PAsTe3 (P21/m)

PAsTe3 was built from BiAsTe3 (P21/m) by replacing Bi by P.

How was it computed?
r2SCAN: meta-GGA DFT (VASP), gave the structure
PBEsol: plane-wave DFT (VASP), relaxed for itself
PET-OMat-S: machine-learned potential, relaxed for itself

Computing times, on virtual CPUs of a shared Intel Xeon server
Method | k-points | One run
r2SCAN (VASP) | 4×6×3 | not given
r2SCAN (GPAW) | 4×6×3 | 5 min on 4 CPUs
PBEsol (VASP) | 4×6×3 | not given
SCAN+rVV10 (VASP) | 4×6×3 | not given
PET-OMat-S | n/a | under 1 s on 1 CPU
One run is the wall time to compute the 10-atom cell from scratch, at fixed geometry with those k-points, plus any analysis of its bands, orbitals and charges, which differs between methods.

A machine-learned potential finds that this structure, once disturbed, distorts and gains at least 7 meV per atom. The formation energy's elemental references include orthorhombic P.

Where are the atoms?
The crystal is monoclinic (P21/m). Its primitive cell in JSON:
{"lattice_angstrom": [[7.1743, 0.0, -0.0844], [0.0, 3.9717, 0.0], [-2.2572, 0.0, 10.2487]], "species": ["As", "As", "Te", "Te", "Te", "Te", "Te", "Te", "P", "P"], "fractional": [[0.2683, 0.75, 0.4997], [0.7317, 0.25, 0.5003], [0.5243, 0.75, 0.3383], [0.4757, 0.25, 0.6617], [0.7696, 0.75, 0.006], [0.2304, 0.25, 0.994], [0.9755, 0.75, 0.6787], [0.0245, 0.25, 0.3213], [0.1093, 0.75, 0.1431], [0.8907, 0.25, 0.8569]]}

What does the calculation predict?
Method | Formation energy (eV/atom) | Volume per atom (Å³) | Bulk modulus (GPa)
r2SCAN | 0.128 | 29.13 | n/a
PBEsol | 0.079 | 27.25 | n/a
PET-OMat-S | 0.093 | 29.29 | 27

It has no band gap in r2SCAN.

What is known of its stability?
At 0 K, PET-OMat-S finds it unstable, with imaginary vibration at the zone centre (down to 41i cm⁻¹). In r2SCAN it is unstable against its elements.